Relaxed structures: W2VSnSe8

In W2VSnSe8, every W atom was replaced by Ti, Nb, Mo or Ta. Each began in the structure of W2VSnSe8, and the atoms and the lattice relaxed within its symmetry.

Ti2VSnSe8 (P3m1), held on the lattice of W2VSnSe8, spin-polarized, relaxed in rev-vdW-DF2 (VASP):
{"group": "P3m1", "cell": {"a": 3.491, "c": 24.934}, "sites": [["Se", "1a", 0, 0, 0.1299], ["Se", "1a", 0, 0, 0.6269], ["Se", "1b", "1/3", "2/3", 0.3792], ["Se", "1b", "1/3", "2/3", 0.8691], ["Se", "1c", "2/3", "1/3", 0.2537], ["Se", "1c", "2/3", "1/3", 0.5015], ["Se", "1c", "2/3", "1/3", 0.748], ["Se", "1c", "2/3", "1/3", 0.9912], ["Sn", "1b", "1/3", "2/3", 0.0607], ["Ti", "1a", 0, 0, 0.3167], ["Ti", "1b", "1/3", "2/3", 0.5644], ["V", "1a", 0, 0, 0.8087]]}
